Relaxed structures: SnPtTe4

A uniaxial stress strained SnPtTe4 along [010]. Positive strain is tensile. Indices refer to the conventional cell of the ordered crystal (P2/m). On the hexagonal axes of the simpler crystal in which Sn and Pt aren't told apart, [010] is of the type <11-20>. The atoms and the rest of the lattice relaxed, so that the only stress is the imposed one.

SnPtTe4 (P2/m), -2% uniaxial strain along [010], relaxed in PBE+D3(BJ) (VASP):
{"group": "P2/m", "cell": {"a": 5.43, "b": 4.056, "c": 7.298, "beta": 91.51}, "sites": [["Pt", "1a", 0, 0, 0], ["Sn", "1f", 0, 0.5, 0.5], ["Te", "2m", 0.3019, 0, 0.3079], ["Te", "2n", 0.269, 0.5, 0.8581]]}

SnPtTe4 (P2/m), -1% uniaxial strain along [010], relaxed in PBE+D3(BJ) (VASP):
{"group": "P2/m", "cell": {"a": 5.401, "b": 4.098, "c": 7.284, "beta": 91.15}, "sites": [["Pt", "1a", 0, 0, 0], ["Sn", "1f", 0, 0.5, 0.5], ["Te", "2m", 0.3017, 0, 0.3075], ["Te", "2n", 0.269, 0.5, 0.8582]]}

SnPtTe4 (P2/m), +1% uniaxial strain along [010], relaxed in PBE+D3(BJ) (VASP):
{"group": "P2/m", "cell": {"a": 5.345, "b": 4.18, "c": 7.257, "beta": 90.44}, "sites": [["Pt", "1a", 0, 0, 0], ["Sn", "1f", 0, 0.5, 0.5], ["Te", "2m", 0.3016, 0, 0.3066], ["Te", "2n", 0.2691, 0.5, 0.8585]]}

SnPtTe4 (P2/m), +2% uniaxial strain along [010], relaxed in PBE+D3(BJ) (VASP):
{"group": "P2/m", "cell": {"a": 5.318, "b": 4.222, "c": 7.245, "beta": 90.07}, "sites": [["Pt", "1a", 0, 0, 0], ["Sn", "1f", 0, 0.5, 0.5], ["Te", "2m", 0.3015, 0, 0.306], ["Te", "2n", 0.2693, 0.5, 0.8585]]}

SnPtTe4 (P2/m), +2% uniaxial strain along [010], other dimensions held, relaxed in PBE+D3(BJ) (VASP):
{"group": "P2/m", "cell": {"a": 5.372, "b": 4.222, "c": 7.271, "beta": 90.8}, "sites": [["Pt", "1a", 0, 0, 0], ["Sn", "1f", 0, 0.5, 0.5], ["Te", "2m", 0.3004, 0, 0.3075], ["Te", "2n", 0.267, 0.5, 0.8601]]}
